Computed properties of TiMo3Co8 (P3m1)

This crystal was modelled from TiNb3Co8 (P3m1; itself made from NbCo2 by substitution) by replacing Nb by Mo.

VASP relaxed the cell in PBEsol, with PBE PAW potentials (Ti_sv, Co, Mo_sv), a 450 eV cutoff, Gaussian smearing of 0.1 eV. A copy was also relaxed with the machine-learned potential PET-OMat-S.

Computing times, on virtual CPUs of a shared Intel Xeon server
Method | k-points | One run
PBEsol (VASP) | 8×8×4 | 3.3 min on 12 CPUs
PET-OMat-S | n/a | under 1 s on 1 CPU
One run is the wall time to compute the 12-atom cell from scratch, at fixed geometry with those k-points, plus any analysis of its bands, orbitals and charges, which differs between methods.

The density of states is a broadened average over interpolated bands, and can be 20% or more from the value at the Fermi level itself. The spins were started parallel, and another order may lie lower.

The crystal is trigonal (P3m1). Its primitive cell in POSCAR format:
TiMo3Co8
1.0
4.6154 0 0
-2.3077 3.9971 0
0 0 7.5339
Ti Co Mo
1 8 3
Direct
0.3333 0.6667 0.0679
0 0 0.4993
0 0 0.0023
0.8309 0.1691 0.2497
0.8309 0.6619 0.2497
0.3381 0.1691 0.2497
0.1686 0.8314 0.7515
0.1686 0.3372 0.7515
0.6628 0.8314 0.7515
0.3333 0.6667 0.438
0.6667 0.3333 0.5653
0.6667 0.3333 0.9234

At 0 K, PET-OMat-S finds no imaginary vibration in a supercell of 48 atoms.

Property | PBEsol | PET-OMat-S
Formation energy (eV/atom) | −0.094 | −0.055
Spin moment per atom (μB) | 0.12 | n/a
Volume per atom (Å³) | 11.58 | 12.07
Bulk modulus (GPa) | n/a | 189
Density of states within 0.4 eV of E_F (states/eV per atom) | 1.54 | n/a

It has no band gap in PBEsol, and the states at the Fermi level are mainly Co d. PBEsol in the program GPAW has no result, as it didn't converge within the allowed steps.